Relaxed structures from a DFT study of Ti on Y's site in YOF (R-3m)

They can include metastable forms and reference structures, such as a clean host or a free molecule. Learned potentials proposed many of the starting structures, and made any amorphous part.

A periodic cell (F22O22TiY21, charge +1), relaxed in r2SCAN:
66
Lattice="7.5924 -6.5752 0 -7.5924 -2.1917 6.2998 -1.8981 -7.6711 -6.2998" pbc="T T T"
F -0.013 -8.789 -5.613
Y 3.748 -13.132 -4.65
Y -1.898 -9.914 -4.633
Y 1.889 -9.854 -4.545
O -1.907 -7.652 -4.103
O 3.776 -11.044 -3.969
O 1.861 -7.632 -3.978
O 1.956 -14.191 -3.945
O -0.039 -10.932 -3.931
O 0.019 -13.153 -2.25
O -5.726 -9.871 -2.328
O 1.944 -9.868 -2.31
O 5.686 -9.84 -2.329
O -1.888 -9.532 -2.27
O -0.271 -6.757 -2.263
Ti -1.894 -7.672 -2.232
O -3.514 -6.741 -2.246
Y 5.687 -7.654 -1.754
Y 3.851 -10.958 -1.706
Y -3.845 -10.949 -1.711
Y 0.058 -10.934 -1.691
Y -5.668 -7.71 -1.703
Y 1.907 -7.709 -1.708
Y -0.044 -4.385 -1.705
F 2.008 -12.083 -0.779
F -1.916 -11.904 -0.791
F 1.785 -5.541 -0.799
F -5.691 -12.023 -0.686
F -7.561 -8.779 -0.675
F 3.787 -8.796 -0.695
F -0.033 -2.215 -0.683
F -3.966 -8.894 -0.594
F 0.194 -8.879 -0.575
F -1.888 -5.282 -0.598
F -1.881 -14.182 0.635
F 0.015 -11.112 0.689
F -1.903 -7.656 0.69
F 5.677 -7.682 0.679
F -5.732 -7.614 0.695
F 1.988 -7.596 0.734
F -3.827 -4.358 0.746
F 0.076 -4.366 0.716
F 3.712 -4.381 0.67
F -3.802 -11.044 0.767
Y -1.898 -12.064 1.739
Y -3.763 -8.755 1.716
Y 3.791 -8.767 1.74
Y -7.544 -8.747 1.657
Y -0.023 -8.733 1.713
Y -1.91 -5.508 1.726
Y -5.702 -5.474 1.769
Y 1.9 -5.474 1.792
O -1.879 -9.867 2.271
O 1.862 -9.848 2.283
O -3.814 -6.58 2.304
O 0.007 -6.555 2.303
O -1.844 -3.275 2.335
O -7.594 -6.653 2.366
O -3.793 -8.779 4.018
O -0.02 -8.739 4.033
O -5.722 -5.466 4.022
O -1.924 -5.482 4.025
Y -5.723 -3.281 4.546
Y -3.823 -6.574 4.553
Y -0.013 -6.549 4.557
F -1.926 -7.653 5.646

A periodic cell (F22O22TiY21, charge -1, atomic moments summing to 1.8 μB), relaxed in r2SCAN:
66
Lattice="7.5924 -6.5752 0 -7.5924 -2.1917 6.2998 -1.8981 -7.6711 -6.2998" pbc="T T T"
F 0.022 -8.796 -5.614
Y 1.908 -9.874 -4.552
Y 3.82 -13.176 -4.521
Y -1.895 -9.85 -4.529
O -1.896 -7.678 -4.057
O 0.01 -10.964 -3.998
O 3.805 -10.976 -4.001
O 1.906 -7.682 -4.012
O 0.005 -13.155 -2.273
O -5.707 -9.877 -2.293
O -1.898 -9.87 -2.287
O 1.91 -9.877 -2.293
O 5.693 -9.864 -2.287
O -3.794 -6.59 -2.275
O 0.005 -6.59 -2.281
Ti -1.896 -7.683 -1.791
Y 3.813 -11 -1.727
Y -3.78 -10.938 -1.74
Y -0.012 -10.931 -1.731
Y -5.66 -7.679 -1.722
Y 1.873 -7.684 -1.737
Y 5.687 -7.678 -1.727
Y -0.021 -4.427 -1.72
F -5.684 -12.061 -0.682
F 1.902 -12.052 -0.668
F -1.903 -12.047 -0.682
F -7.595 -8.785 -0.668
F -3.844 -8.807 -0.655
F 0.049 -8.802 -0.653
F 3.788 -8.784 -0.675
F 1.899 -5.487 -0.675
F -1.898 -5.437 -0.657
F -0.009 -2.191 -0.672
F -1.89 -14.229 0.681
F -3.789 -10.99 0.701
F -0.007 -10.991 0.699
F -5.708 -7.666 0.701
F -1.898 -7.677 0.71
F 1.914 -7.665 0.698
F 5.673 -7.689 0.686
F -3.809 -4.391 0.706
F 0.021 -4.386 0.701
F 3.798 -4.394 0.692
Y -3.788 -8.767 1.721
Y -0.017 -8.761 1.717
Y 3.791 -8.775 1.744
Y -1.895 -5.496 1.723
Y -1.899 -12.069 1.751
Y -7.608 -8.79 1.775
Y -5.706 -5.49 1.755
Y 1.909 -5.481 1.76
O -1.9 -9.871 2.293
O 1.881 -9.87 2.292
O -7.599 -6.585 2.31
O -3.802 -6.577 2.299
O 0.01 -6.577 2.296
O 3.799 -6.584 2.305
O -1.903 -3.295 2.291
O -3.793 -8.77 4.017
O -0.01 -8.769 4.014
O -5.697 -5.488 4.024
O -1.89 -5.492 4.012
Y -3.791 -6.579 4.57
Y 0.006 -6.578 4.572
Y -5.705 -3.293 4.571
F -1.896 -7.676 5.634

A periodic cell (F22O22TiY21, atomic moments summing to 0.9 μB), relaxed in r2SCAN:
66
Lattice="7.5924 -6.5752 0 -7.5924 -2.1917 6.2998 -1.8981 -7.6711 -6.2998" pbc="T T T"
F 0.005 -8.79 -5.628
Y 3.788 -13.157 -4.604
Y -1.897 -9.867 -4.581
Y 1.898 -9.859 -4.562
O -1.902 -7.659 -4.093
O 1.934 -14.211 -3.973
O 3.786 -11.022 -3.985
O -0.013 -10.943 -3.977
O 1.877 -7.643 -3.999
O 0.008 -13.145 -2.274
O -5.716 -9.863 -2.325
O 1.925 -9.864 -2.317
O 5.683 -9.849 -2.317
O -1.896 -9.679 -2.301
O -3.624 -6.699 -2.257
O -0.167 -6.713 -2.261
Ti -1.892 -7.613 -2.057
Y 3.823 -10.976 -1.722
Y -3.793 -10.917 -1.74
Y 0 -10.909 -1.725
Y -5.667 -7.69 -1.716
Y 1.89 -7.696 -1.726
Y 5.689 -7.661 -1.749
Y -0.033 -4.396 -1.713
F -1.914 -11.974 -0.75
F 1.833 -5.509 -0.76
F 1.962 -12.063 -0.748
F -5.68 -12.032 -0.696
F -7.575 -8.777 -0.679
F 3.782 -8.796 -0.697
F -0.023 -2.205 -0.696
F -3.933 -8.86 -0.612
F 0.147 -8.856 -0.603
F -1.894 -5.351 -0.648
F -1.88 -14.192 0.647
F 0.002 -11.069 0.692
F -3.792 -11.022 0.744
F -1.902 -7.656 0.674
F 5.667 -7.678 0.666
F -5.732 -7.623 0.693
F 1.961 -7.615 0.71
F -3.821 -4.376 0.719
F 0.045 -4.374 0.704
F 3.747 -4.382 0.664
Y -1.899 -12.064 1.741
Y -7.582 -8.767 1.698
Y -3.773 -8.756 1.71
Y 3.791 -8.766 1.731
Y -0.022 -8.743 1.704
Y -1.905 -5.498 1.714
Y -5.706 -5.479 1.752
Y 1.904 -5.471 1.765
O -1.887 -9.864 2.274
O 1.87 -9.852 2.276
O -7.598 -6.63 2.348
O -3.809 -6.577 2.294
O 0.007 -6.564 2.289
O -1.876 -3.28 2.299
O -3.793 -8.771 4.013
O -0.013 -8.749 4.014
O -5.71 -5.471 4.012
O -1.903 -5.475 4.002
Y -5.71 -3.283 4.548
Y -3.804 -6.566 4.552
Y -0.004 -6.555 4.553
F -1.906 -7.654 5.633

A periodic cell (F44O44TiY43, charge +1), relaxed in r2SCAN:
132
Lattice="-1.8981 -1.0959 12.5995 -11.3886 2.1917 -6.2998 3.7962 -10.9587 -6.2998" pbc="T T T"
O -7.584 -8.769 -10.381
O -5.96 -7.84 -8.573
O -7.584 -4.372 -8.632
Ti -7.585 -8.771 -8.504
Y -3.79 -8.819 -8.007
Y -5.729 -5.473 -8.008
F -3.896 -6.642 -7.096
F -1.906 -9.881 -6.997
F -9.456 -3.305 -6.994
F -7.581 -6.414 -6.931
F -7.581 -8.769 -5.678
F -1.938 -5.512 -5.657
F 0.008 -8.785 -5.636
F -3.735 -8.729 -5.598
F -9.533 -5.465 -5.598
F -5.627 -5.469 -5.601
F -7.609 -2.171 -5.592
F -9.482 1.091 -5.618
Y 1.871 -9.847 -4.654
Y -5.704 -9.851 -4.61
Y -1.893 -9.867 -4.554
Y -7.577 -6.604 -4.606
Y -3.781 -6.578 -4.561
Y 0.007 -6.585 -4.564
Y -5.679 -3.299 -4.563
Y -7.579 -0.009 -4.571
Y -9.474 -3.299 -4.548
O -5.679 -7.674 -4.026
O -1.863 -7.676 -4
O 1.9 -7.725 -3.989
O -7.581 -4.397 -4.02
O -3.773 -4.382 -3.997
O -9.531 -1.08 -3.965
O -5.676 -1.104 -4.018
O 2.18 -10.022 -2.277
O -5.684 -9.86 -2.302
O -1.882 -9.886 -2.288
O -7.571 -6.586 -2.295
O -3.768 -6.585 -2.304
O 0.038 -6.588 -2.283
O -9.46 -3.28 -2.276
O -5.678 -3.298 -2.293
O -1.872 -3.288 -2.298
O -7.556 -0.023 -2.327
O -3.775 -0.003 -2.299
O -11.373 0.316 -2.27
Y -9.473 -7.669 -1.767
Y -5.669 -7.673 -1.76
Y 0.011 -4.404 -1.754
Y -1.876 -1.099 -1.773
Y -1.869 -7.684 -1.739
Y 1.953 -7.661 -1.711
Y -7.572 -4.401 -1.744
Y -3.773 -4.391 -1.738
Y -9.437 -1.076 -1.704
Y -5.66 -1.112 -1.745
F 0.113 -8.832 -0.788
F -7.579 -8.776 -0.688
F -3.776 -8.768 -0.684
F -9.484 -5.487 -0.696
F -5.661 -5.481 -0.679
F -1.882 -5.487 -0.685
F -7.562 -2.18 -0.68
F -3.774 -2.201 -0.694
F 0.018 -2.195 -0.687
F -9.321 1.002 -0.627
F -0.024 -10.919 0.697
F -9.475 -7.678 0.673
F -5.689 -7.679 0.673
F -1.838 -7.694 0.662
F -7.587 -4.422 0.694
F -3.756 -4.369 0.714
F 0.02 -4.387 0.67
F -9.495 -1.163 0.691
F -5.641 -1.089 0.707
F -1.883 -1.101 0.677
Y -7.542 -8.752 1.649
Y -3.785 -8.776 1.736
Y 0.013 -8.769 1.736
Y -9.475 -5.486 1.723
Y -5.68 -5.484 1.739
Y -1.884 -5.486 1.746
Y -11.38 -2.199 1.73
Y -7.586 -2.195 1.731
Y -3.784 -2.196 1.727
Y 0.016 -2.242 1.652
O -1.902 -9.861 2.29
O 1.913 -9.864 2.274
O -5.726 -9.835 2.329
O -7.573 -6.637 2.328
O -3.782 -6.59 2.28
O 0.005 -6.56 2.307
O -9.478 -3.302 2.287
O -5.687 -3.3 2.277
O -1.829 -3.274 2.332
O -11.374 -0.004 2.27
O -7.588 0 2.27
O -3.736 0.03 2.33
O -3.798 -8.783 4.015
O 0.009 -8.765 3.996
O -5.703 -5.486 4.014
O -1.91 -5.476 4.018
O -11.388 -2.198 3.988
O -7.585 -2.191 4.004
O -3.813 -2.209 3.97
Y -1.896 -9.861 4.547
Y -11.371 0 4.53
Y -3.799 -6.588 4.559
Y 0.009 -6.568 4.56
Y -9.486 -3.279 4.553
Y -5.703 -3.3 4.558
Y -1.927 -3.269 4.592
Y -7.591 0.003 4.551
Y -3.78 -0.05 4.591
F 0.007 -4.279 5.506
F 0.017 -10.962 5.609
F -1.885 -7.676 5.615
F -7.621 -4.402 5.604
F -3.783 -4.369 5.602
F -9.489 -1.1 5.603
F -5.67 -1.104 5.61
F -2.034 -1.188 5.663
F 0.02 -6.559 6.969
F -5.697 -3.305 6.968
F -1.869 -3.348 6.997
F -7.611 0.002 6.993
Y -3.787 -4.387 8.026
Y -5.681 -1.1 8.025
Y -1.862 -1.085 7.986
O -1.902 -5.513 8.576
O -3.779 -2.194 8.561
O -1.88 -1.096 10.295

A periodic cell (F44O44TiY43, charge -1, atomic moments summing to 1.8 μB), relaxed in r2SCAN:
132
Lattice="-1.8981 -1.0959 12.5995 -11.3886 2.1917 -6.2998 3.7962 -10.9587 -6.2998" pbc="T T T"
O -7.592 -8.768 -10.354
O -5.694 -7.673 -8.58
O -7.592 -4.378 -8.593
Ti -7.592 -8.768 -8.095
Y -3.836 -8.77 -8.025
Y -5.717 -5.516 -8.026
F -1.899 -9.87 -6.976
F -3.793 -6.573 -6.968
F -7.591 -6.544 -6.972
F -9.485 -3.29 -6.975
F -7.593 -8.768 -5.621
F -3.785 -8.761 -5.596
F 0 -8.768 -5.606
F -9.505 -5.477 -5.597
F -5.683 -5.479 -5.598
F -1.894 -5.481 -5.602
F -7.59 -2.192 -5.611
F -9.475 1.088 -5.619
Y -5.706 -9.857 -4.591
Y -1.89 -9.868 -4.556
Y -7.597 -6.592 -4.589
Y -3.794 -6.58 -4.556
Y -9.495 -3.281 -4.557
Y -5.695 -3.293 -4.563
Y -7.593 0.001 -4.56
Y 1.922 -9.881 -4.528
Y 0.009 -6.585 -4.548
O -5.693 -7.671 -4.005
O -1.893 -7.673 -3.998
O 1.904 -7.67 -4.001
O -7.596 -4.385 -4.012
O -3.793 -4.384 -4.001
O -9.483 -1.093 -4.007
O -5.689 -1.101 -4.009
O -5.694 -9.862 -2.294
O -1.892 -9.866 -2.284
O 1.898 -9.868 -2.28
O -7.595 -6.579 -2.295
O -3.794 -6.579 -2.281
O 0.004 -6.584 -2.277
O -9.496 -3.283 -2.288
O -5.697 -3.293 -2.289
O -1.894 -3.292 -2.283
O -11.389 0.001 -2.282
O -7.583 -0.005 -2.295
O -3.795 -0.002 -2.286
Y -9.492 -7.673 -1.731
Y -5.699 -7.675 -1.733
Y -1.891 -7.679 -1.726
Y 1.922 -7.71 -1.724
Y -7.601 -4.385 -1.741
Y -3.796 -4.387 -1.731
Y 0.008 -4.392 -1.722
Y -9.509 -1.06 -1.73
Y -5.699 -1.096 -1.735
Y -1.889 -1.094 -1.733
F -7.593 -8.768 -0.684
F -3.797 -8.769 -0.679
F -0.003 -8.77 -0.67
F -9.493 -5.473 -0.687
F -5.698 -5.482 -0.684
F -1.898 -5.482 -0.677
F -7.591 -2.194 -0.683
F -3.799 -2.198 -0.688
F 0.004 -2.191 -0.684
F -9.463 1.077 -0.672
F -0.01 -10.952 0.701
F -9.491 -7.656 0.68
F -5.696 -7.672 0.69
F -1.903 -7.671 0.696
F -7.595 -4.386 0.682
F -3.801 -4.391 0.687
F -0.002 -4.384 0.693
F -9.493 -1.109 0.699
F -5.695 -1.103 0.687
F -1.912 -1.107 0.679
Y -0.005 -8.765 1.746
Y -9.491 -5.484 1.741
Y -5.704 -5.489 1.745
Y -1.901 -5.471 1.749
Y -11.387 -2.194 1.743
Y -7.595 -2.194 1.736
Y -3.797 -2.197 1.74
Y -7.617 -8.783 1.773
Y -3.806 -8.769 1.75
Y 0 -2.164 1.771
O -5.692 -9.87 2.297
O -1.905 -9.864 2.302
O 1.891 -9.862 2.294
O -7.599 -6.572 2.296
O -3.798 -6.575 2.3
O -0.006 -6.572 2.3
O -9.489 -3.288 2.295
O -5.702 -3.297 2.291
O -1.906 -3.287 2.296
O -11.387 -0.005 2.293
O -7.591 -0.002 2.289
O -3.798 -0.013 2.294
O -3.803 -8.764 4.021
O -0.005 -8.765 4.018
O -5.696 -5.488 4.016
O -1.898 -5.475 4.018
O -11.386 -2.195 4.018
O -7.59 -2.194 4.01
O -3.806 -2.203 4.005
Y -1.906 -9.863 4.577
Y -3.798 -6.572 4.574
Y -0.003 -6.567 4.571
Y -9.487 -3.296 4.568
Y -5.694 -3.297 4.567
Y -1.881 -3.252 4.573
Y -11.386 0.001 4.568
Y -7.588 0 4.56
Y -3.756 -0.009 4.571
F 0.001 -10.961 5.616
F -1.9 -7.67 5.626
F -7.595 -4.387 5.623
F -3.799 -4.385 5.627
F 0 -4.386 5.627
F -9.482 -1.099 5.613
F -5.694 -1.103 5.622
F -1.928 -1.116 5.628
F -0.002 -6.576 6.991
F -5.693 -3.293 6.992
F -1.894 -3.303 7.003
F -7.589 0 6.986
Y -3.79 -4.385 8.043
Y -5.691 -1.097 8.039
Y -1.883 -1.089 8.01
O -1.895 -5.486 8.603
O -3.793 -2.193 8.59
O -1.892 -1.095 10.304

A periodic cell (F44O44TiY43, atomic moments summing to 0.9 μB), relaxed in r2SCAN:
132
Lattice="-1.8981 -1.0959 12.5995 -11.3886 2.1917 -6.2998 3.7962 -10.9587 -6.2998" pbc="T T T"
O -7.588 -8.767 -10.349
O -7.588 -4.38 -8.604
O -5.851 -7.793 -8.545
Ti -7.588 -8.714 -8.309
Y -3.814 -8.799 -8.007
Y -5.724 -5.499 -8.009
F -1.904 -9.874 -6.979
F -3.847 -6.609 -7.024
F -9.473 -3.303 -6.983
F -7.588 -6.47 -6.95
F -7.588 -8.76 -5.657
F 0.006 -8.777 -5.61
F -3.757 -8.744 -5.588
F -9.518 -5.473 -5.594
F -5.662 -5.476 -5.594
F -1.914 -5.499 -5.623
F -7.597 -2.182 -5.6
F -9.478 1.092 -5.613
Y -5.702 -9.856 -4.59
Y 1.906 -9.873 -4.586
Y -7.588 -6.593 -4.588
Y -3.788 -6.581 -4.555
Y 0.007 -6.587 -4.55
Y -5.691 -3.294 -4.557
Y -7.59 -0.003 -4.559
Y -1.89 -9.869 -4.548
Y -9.485 -3.288 -4.548
O -5.689 -7.672 -4.009
O -1.878 -7.676 -3.99
O 1.9 -7.713 -3.979
O -7.591 -4.387 -4.007
O -3.788 -4.386 -3.995
O -9.505 -1.087 -3.985
O -5.688 -1.1 -4.004
O -5.691 -9.862 -2.288
O -1.884 -9.874 -2.279
O -7.586 -6.582 -2.29
O -3.784 -6.583 -2.287
O 0.021 -6.591 -2.274
O -9.486 -3.277 -2.28
O -5.689 -3.296 -2.285
O -1.887 -3.293 -2.288
O -7.573 -0.011 -2.303
O -3.788 -0.004 -2.286
O -11.382 0.17 -2.281
O 2.062 -9.982 -2.248
Y -9.483 -7.673 -1.741
Y -5.689 -7.675 -1.737
Y -1.885 -7.681 -1.722
Y 1.936 -7.69 -1.71
Y -7.591 -4.388 -1.734
Y -3.787 -4.389 -1.726
Y 0.007 -4.396 -1.729
Y -9.492 -1.053 -1.718
Y -5.683 -1.107 -1.729
Y -1.883 -1.099 -1.743
F -7.588 -8.77 -0.672
F -3.789 -8.77 -0.675
F 0.056 -8.801 -0.723
F -9.487 -5.479 -0.684
F -5.684 -5.484 -0.676
F -1.889 -5.486 -0.676
F -7.583 -2.188 -0.674
F -3.787 -2.201 -0.683
F 0.01 -2.194 -0.683
F -9.373 1.028 -0.627
F -0.026 -10.935 0.707
F -9.485 -7.664 0.683
F -5.694 -7.677 0.694
F -1.875 -7.684 0.686
F -7.59 -4.412 0.702
F -3.78 -4.386 0.705
F 0.009 -4.387 0.691
F -9.495 -1.136 0.709
F -5.667 -1.098 0.706
F -1.897 -1.103 0.684
Y -7.59 -8.777 1.716
Y -0.001 -8.768 1.744
Y -9.484 -5.493 1.741
Y -5.689 -5.49 1.747
Y -11.385 -2.2 1.74
Y -7.588 -2.196 1.737
Y -3.788 -2.198 1.739
Y 0.008 -2.193 1.729
Y -3.798 -8.771 1.751
Y -1.892 -5.48 1.752
O -1.909 -9.861 2.306
O 1.9 -9.864 2.288
O -5.716 -9.846 2.324
O -7.584 -6.619 2.328
O -3.789 -6.583 2.3
O -0.001 -6.57 2.307
O -9.483 -3.303 2.298
O -5.69 -3.303 2.293
O -1.87 -3.283 2.312
O -11.383 -0.002 2.286
O -7.585 -0.003 2.29
O -3.761 0.012 2.323
O -3.805 -8.773 4.025
O 0.001 -8.768 4.011
O -5.702 -5.494 4.02
O -1.897 -5.471 4.021
O -11.385 -2.197 4.008
O -7.588 -2.196 4.012
O -3.805 -2.204 3.995
Y -1.902 -9.863 4.571
Y -3.792 -6.577 4.574
Y 0.003 -6.57 4.572
Y -9.487 -3.288 4.57
Y -5.696 -3.3 4.569
Y -1.884 -3.247 4.58
Y -11.383 0.002 4.558
Y -7.59 0.002 4.564
Y -3.769 -0.033 4.589
F 0.007 -10.962 5.623
F -1.894 -7.674 5.624
F -7.604 -4.402 5.615
F -3.791 -4.379 5.616
F 0.005 -4.341 5.583
F -9.485 -1.099 5.614
F -5.684 -1.104 5.619
F -2.002 -1.164 5.668
F 0.009 -6.581 6.993
F -5.698 -3.299 6.985
F -1.883 -3.331 7.006
F -7.604 0.003 7
Y -3.79 -4.389 8.037
Y -5.691 -1.098 8.038
Y -1.878 -1.09 8.007
O -1.899 -5.504 8.599
O -3.792 -2.196 8.583
O -1.889 -1.095 10.307

A periodic cell (F22O22TiY21, charge +1), relaxed in HSE06:
66
Lattice="7.5924 -6.5752 0 -7.5924 -2.1917 6.2998 -1.8981 -7.6711 -6.2998" pbc="T T T"
F -0.015 -8.787 -5.604
Y 3.744 -13.13 -4.647
Y -1.899 -9.919 -4.628
Y 1.894 -9.858 -4.535
O -1.905 -7.651 -4.096
O 3.78 -11.05 -3.963
O 1.856 -7.634 -3.972
O 1.959 -14.189 -3.938
O -0.04 -10.929 -3.923
O 0.021 -13.153 -2.254
O -5.727 -9.872 -2.333
O 1.947 -9.869 -2.315
O 5.687 -9.837 -2.333
O -1.888 -9.517 -2.283
O -0.283 -6.766 -2.275
O -3.504 -6.748 -2.26
Ti -1.896 -7.672 -2.246
Y 5.686 -7.654 -1.765
Y 3.858 -10.954 -1.712
Y -3.848 -10.944 -1.715
Y 0.062 -10.932 -1.694
Y -5.668 -7.717 -1.706
Y 1.908 -7.715 -1.711
Y -0.048 -4.382 -1.71
F 2.016 -12.085 -0.79
F -1.916 -11.902 -0.801
F 1.782 -5.543 -0.809
F -5.694 -12.024 -0.689
F -7.564 -8.782 -0.677
F 3.79 -8.795 -0.696
F -0.032 -2.21 -0.686
F -3.965 -8.894 -0.596
F 0.194 -8.88 -0.579
F -1.887 -5.284 -0.604
F -1.883 -14.182 0.64
F 0.016 -11.117 0.694
F -1.904 -7.656 0.695
F 5.679 -7.679 0.687
F -5.734 -7.613 0.701
F 1.989 -7.593 0.741
F 0.078 -4.365 0.721
F 3.707 -4.382 0.675
F -3.802 -11.047 0.777
F -3.826 -4.359 0.755
Y -3.766 -8.754 1.722
Y 3.788 -8.767 1.749
Y -7.54 -8.74 1.661
Y -0.022 -8.735 1.719
Y -1.908 -5.506 1.731
Y -1.897 -12.061 1.751
Y -5.703 -5.476 1.777
Y 1.897 -5.473 1.803
O -1.881 -9.864 2.275
O 1.861 -9.85 2.288
O -3.811 -6.579 2.308
O 0.005 -6.556 2.307
O -1.842 -3.272 2.342
O -7.596 -6.657 2.373
O -3.796 -8.781 4.01
O -0.021 -8.738 4.025
O -5.721 -5.467 4.017
O -1.925 -5.479 4.016
Y -3.822 -6.577 4.545
Y -0.013 -6.548 4.546
Y -5.724 -3.281 4.534
F -1.925 -7.653 5.643

A periodic cell (F22O22TiY21, net moment 1 μB), relaxed in HSE06:
66
Lattice="7.5924 -6.5752 0 -7.5924 -2.1917 6.2998 -1.8981 -7.6711 -6.2998" pbc="T T T"
F 0.005 -8.79 -5.624
Y 3.788 -13.157 -4.596
Y -1.897 -9.867 -4.573
Y 1.898 -9.859 -4.555
O -1.902 -7.659 -4.088
O 1.934 -14.211 -3.968
O 3.786 -11.022 -3.98
O -0.013 -10.943 -3.972
O 1.877 -7.643 -3.994
O 0.008 -13.145 -2.279
O -5.716 -9.864 -2.33
O 1.925 -9.864 -2.322
O 5.683 -9.849 -2.322
O -1.896 -9.68 -2.306
O -3.624 -6.7 -2.262
O -0.167 -6.713 -2.266
Ti -1.892 -7.613 -2.065
Y 5.689 -7.661 -1.757
Y 3.823 -10.976 -1.73
Y -3.793 -10.917 -1.748
Y 0 -10.909 -1.732
Y -5.667 -7.69 -1.723
Y 1.891 -7.696 -1.734
Y -0.032 -4.396 -1.72
F 1.962 -12.063 -0.752
F -1.914 -11.974 -0.754
F 1.833 -5.508 -0.764
F -5.68 -12.032 -0.7
F -7.575 -8.777 -0.683
F 3.782 -8.795 -0.7
F -1.894 -5.35 -0.652
F -0.023 -2.205 -0.7
F -3.933 -8.859 -0.616
F 0.147 -8.855 -0.606
F -1.881 -14.192 0.651
F 0.001 -11.069 0.695
F -3.792 -11.022 0.748
F -1.902 -7.656 0.678
F 5.667 -7.679 0.669
F -5.732 -7.623 0.697
F 1.961 -7.615 0.714
F -3.821 -4.376 0.723
F 0.045 -4.374 0.707
F 3.747 -4.382 0.668
Y -1.899 -12.064 1.748
Y -7.582 -8.767 1.705
Y -3.773 -8.756 1.718
Y 3.791 -8.766 1.739
Y -0.022 -8.743 1.712
Y -1.905 -5.498 1.722
Y -5.706 -5.479 1.76
Y 1.904 -5.471 1.773
O -1.887 -9.863 2.279
O 1.87 -9.852 2.281
O -3.809 -6.577 2.299
O 0.007 -6.564 2.294
O -1.876 -3.279 2.304
O -7.598 -6.63 2.353
O -3.793 -8.771 4.008
O -0.013 -8.749 4.009
O -5.71 -5.471 4.007
O -1.903 -5.476 3.997
Y -3.804 -6.566 4.545
Y -0.004 -6.555 4.545
Y -5.71 -3.283 4.54
F -1.906 -7.653 5.63

A periodic cell (F22O22TiY21, charge -1, net moment 2 μB), relaxed in HSE06:
66
Lattice="7.5924 -6.5752 0 -7.5924 -2.1917 6.2998 -1.8981 -7.6711 -6.2998" pbc="T T T"
F 0.021 -8.794 -5.609
Y 3.822 -13.177 -4.512
Y 1.909 -9.875 -4.546
Y -1.895 -9.847 -4.52
O -1.895 -7.68 -4.053
O 0.011 -10.963 -3.99
O 3.807 -10.974 -3.991
O 1.906 -7.684 -4.001
O 0.005 -13.154 -2.281
O -5.705 -9.878 -2.299
O -1.897 -9.874 -2.292
O 1.909 -9.877 -2.297
O 5.692 -9.863 -2.292
O -3.8 -6.586 -2.281
O 0.009 -6.586 -2.285
Ti -1.896 -7.68 -1.798
Y 3.812 -11 -1.73
Y -3.777 -10.938 -1.743
Y -0.011 -10.933 -1.734
Y -5.66 -7.679 -1.727
Y 1.871 -7.684 -1.739
Y 5.688 -7.678 -1.736
Y -0.019 -4.426 -1.724
F -5.684 -12.065 -0.69
F -1.901 -12.054 -0.687
F 1.9 -12.054 -0.671
F -7.596 -8.787 -0.679
F -3.834 -8.802 -0.665
F 0.037 -8.798 -0.663
F 3.791 -8.781 -0.681
F 1.904 -5.486 -0.678
F -1.896 -5.446 -0.665
F -0.007 -2.189 -0.681
F -1.891 -14.231 0.688
F -3.79 -10.986 0.707
F -0.009 -10.986 0.708
F -5.706 -7.666 0.709
F -1.899 -7.676 0.702
F 1.91 -7.667 0.707
F 5.672 -7.687 0.692
F -3.81 -4.391 0.713
F 0.018 -4.387 0.709
F 3.798 -4.392 0.699
Y -3.789 -8.767 1.728
Y -0.019 -8.763 1.723
Y -1.896 -5.496 1.729
Y -1.899 -12.066 1.755
Y -7.611 -8.79 1.785
Y 3.79 -8.776 1.75
Y -5.706 -5.491 1.76
Y 1.909 -5.481 1.764
O -1.901 -9.869 2.301
O 1.881 -9.87 2.3
O -7.6 -6.584 2.317
O -3.8 -6.579 2.305
O 0.008 -6.579 2.302
O 3.799 -6.587 2.312
O -1.903 -3.296 2.298
O -3.797 -8.772 4.008
O -0.008 -8.769 4.004
O -5.697 -5.49 4.016
O -1.891 -5.49 4.003
Y -3.79 -6.582 4.563
Y 0.006 -6.578 4.564
Y -5.703 -3.295 4.563
F -1.894 -7.677 5.622

A periodic cell (F22O22TiY21, charge +1), relaxed in DD-RSH-CAM:
66
Lattice="7.5924 -6.5752 0 -7.5924 -2.1917 6.2998 -1.8981 -7.6711 -6.2998" pbc="T T T"
F -0.013 -8.793 -5.605
Y 3.741 -13.131 -4.655
Y -1.896 -9.919 -4.637
Y 1.894 -9.854 -4.535
O -1.906 -7.647 -4.137
O 3.777 -11.053 -3.959
O 1.857 -7.631 -3.97
O 1.961 -14.189 -3.933
O -0.037 -10.93 -3.917
O 0.021 -13.156 -2.251
O 1.949 -9.866 -2.318
O 5.686 -9.838 -2.335
O -1.888 -9.494 -2.3
Ti -1.895 -7.67 -2.314
O -3.487 -6.759 -2.27
O -0.299 -6.775 -2.286
Y 5.687 -7.655 -1.763
Y 3.859 -10.955 -1.711
Y -3.854 -10.948 -1.718
Y 0.07 -10.934 -1.692
Y -5.667 -7.719 -1.705
Y 1.911 -7.717 -1.712
Y -0.049 -4.382 -1.706
F 2.028 -12.09 -0.808
F -1.917 -11.882 -0.825
F 1.772 -5.551 -0.834
F -5.69 -12.02 -0.693
F -7.557 -8.784 -0.674
F 3.787 -8.802 -0.699
F -0.034 -2.214 -0.687
F -3.997 -8.917 -0.58
F 0.228 -8.902 -0.559
F -1.887 -5.248 -0.589
F -1.882 -14.168 0.631
F 0.018 -11.137 0.694
F 5.674 -7.68 0.684
F -5.742 -7.605 0.703
F 1.997 -7.584 0.747
F 0.089 -4.36 0.725
F 3.703 -4.384 0.677
F -3.8 -11.058 0.789
F -1.905 -7.653 0.755
F -3.833 -4.358 0.768
Y -3.763 -8.756 1.729
Y 3.787 -8.767 1.746
Y -7.537 -8.741 1.651
Y -0.023 -8.728 1.726
Y -1.913 -5.505 1.739
Y -1.897 -12.065 1.753
Y -5.706 -5.474 1.786
Y 1.902 -5.472 1.814
O -1.875 -9.872 2.281
O 1.858 -9.846 2.292
O -3.821 -6.58 2.317
O 0.009 -6.548 2.315
O -1.841 -3.271 2.343
O -7.596 -6.66 2.381
O -3.789 -8.782 4.013
O -0.023 -8.734 4.027
O -5.723 -5.461 4.019
O -1.929 -5.484 4.018
O -3.831 -2.201 3.962
Y -3.827 -6.576 4.545
Y -0.014 -6.544 4.549
Y -5.726 -3.279 4.536
F -1.929 -7.651 5.646
